Crystal record: Li4Fe2SiGe (P-3m1)

The starting structure is that of Li2ZnSi (P-3m1), with Zn replaced by Fe, and the Si on one of its sites replaced by Ge.

Method
VASP relaxed the atoms and the lattice in PBE, with PBE PAW potentials (Li_sv, Si, Fe_pv, Ge_d), a 520 eV cutoff, Gaussian smearing of 0.1 eV and 8×8×2 k-points along the computed cell's own vectors. The spins are collinear and spin–orbit coupling is left out, so no moment has an orbital part. An atom's moment is the part within a sphere round it, so the atoms' moments needn't add up to the cell's. In a test, such moments on V to Ni lay typically 0.2 to 0.4 μB from measured ordered moments. In a test, a search of spin orders like the one below ended with antiparallel spins for three in four known antiferromagnets, and with parallel ones for seven in eight ferromagnets.

Computing times, on virtual CPUs of a shared Intel Xeon server
Method | k-points | Work | Runs | Total CPU time
PBE (VASP) | 8×8×2 | 1 cell of 16 atoms, relaxed | 16 | 6.2 h
A total includes any relaxation, mostly from another method's geometry, and further runs for band edges, spin states, other properties or references, whose cells and meshes can differ.

The PBE formation energy is against the pure elements, each relaxed by the same method, and has no fitted corrections. In a test on known compounds, such values lay typically 0.05 eV per atom from measured enthalpies, and over 0.18 in one case of ten. It doesn't show whether the crystal is stable against other compounds.

Structure
The crystal is trigonal (P-3m1). Its 16-atom cell in POSCAR format:
Li4Fe2SiGe
1.0
4.1126 0 0
-2.0563 3.5616 0
0 0 15.926
Li Si Fe Ge
8 2 4 2
Direct
0.6667 0.3333 0.7875
0.3333 0.6667 0.2125
0.6667 0.3333 0.4606
0.6667 0.3333 0.292
0.3333 0.6667 0.0401
0.6667 0.3333 0.9599
0.3333 0.6667 0.708
0.3333 0.6667 0.5394
0.6667 0.3333 0.6242
0.3333 0.6667 0.3757
0 0 0.8743
0 0 0.3758
0 0 0.6242
0 0 0.1257
0.3333 0.6667 0.8743
0.6667 0.3333 0.1257

Spin moments in μB, in the same order of atoms:
PBE: 0.00 0.00 0.00 0.00 0.00 0.00 0.00 0.00 0.07 −0.07 2.27 2.19 −2.19 −2.27 −0.07 0.07

Results
Property | Method and value
Net spin moment of the 16-atom cell | PBE gives 0.00 μB
Formation energy | PBE gives −0.036 eV/atom
Volume | PBE gives 14.58 Å³ per atom

In PBE the state given has antiparallel spins that cancel, and no gap or one of under 0.1 eV. Its spins started with sizes of 3 μB on Fe. The crystal was first relaxed from a start with parallel spins, and two other patterns of signs were then tried at that geometry. The lower lay 88 meV per atom of Fe below the first state, so it was relaxed in its turn and is the one given. The first had parallel spins, with a net moment of 7.37 μB for this cell. An order that wasn't tried may lie lower. The relaxation kept the symmetry of the atoms and their starting spins. Any distortions of under 0.02 Å were then averaged out.